Relaxed structures: GeSi2N4

One point defect at a time was put into GeSi2N4: Si vacancy (site 2 of 2); Ge-on-Si antisite (site 2 of 2). The perfect cell has 28 atoms. Its lattice was held, and the atoms relaxed.

A neutral Si vacancy (site 2 of 2) in GeSi2N4 (Cc), 28-atom cell, spin-polarized, relaxed in PBEsol (Quantum ESPRESSO):
27
Lattice="6.5395 0 -0.0058 0.0041 -4.6677 -4.6599 0.0041 4.6677 -4.6599" pbc="T T T"
Si 0.749 -1.121 -8.18
Ge 1.664 1.685 -7.573
N 1.692 -0.076 -7.212
N 6.294 -1.99 -7.062
N 4.957 0.271 -7.067
N 3.335 -2.419 -6.825
N 0.246 2.387 -6.626
Si 5.793 1.164 -5.89
Ge 0.01 -1.687 -5.267
Ge 3.271 2.93 -5.237
N 0.279 0.104 -4.94
N 1.519 -2.559 -4.701
N 4.732 1.945 -4.738
N 6.28 4.359 -4.718
N 5.023 -2.351 -4.453
N 3.117 -0.135 -4.455
N 1.793 2.35 -4.285
Si 4.913 -4.071 -4.078
Si 1.672 0.621 -3.986
Si 4.095 -1.176 -3.53
Ge 4.842 1.656 -2.928
N 5.167 -0.137 -2.64
N 3.188 -2.118 -2.374
N 1.364 0.313 -2.274
Si 0.003 -0.601 -1.734
Si 2.434 1.175 -1.182
N 3.418 0.075 -0.212

A neutral Ge-on-Si antisite (site 2 of 2) in GeSi2N4 (Cc), 28-atom cell, relaxed in PBEsol (Quantum ESPRESSO):
28
Lattice="6.5395 0 -0.0058 0.0041 -4.6677 -4.6599 0.0041 4.6677 -4.6599" pbc="T T T"
N 1.777 -0.059 -7.297
N 6.373 -2.035 -7.056
N 4.786 0.307 -7.014
N 3.431 -2.396 -6.71
N 0.173 2.371 -6.682
Ge 3.279 -0.592 -6.38
Si 5.758 1.188 -5.852
Ge 6.542 -1.701 -5.271
Ge 3.271 2.937 -5.237
N 0.225 0.098 -4.922
N 1.483 -2.621 -4.73
N 4.758 2.017 -4.723
N 6.332 4.403 -4.672
N 3.065 -0.25 -4.56
N 5.059 -2.34 -4.371
N 1.779 2.319 -4.344
Si 4.919 -4.059 -4.079
Si 1.63 0.607 -4.021
Si 4.094 -1.185 -3.488
Si 0.788 3.499 -3.529
Ge 1.628 -2.927 -2.94
Ge 4.914 1.683 -2.939
N 5.127 -0.107 -2.6
N 3.115 -2.048 -2.367
N 1.424 0.264 -2.302
Si 0.004 -0.595 -1.721
Si 2.447 1.147 -1.175
N 3.478 0.076 -0.257
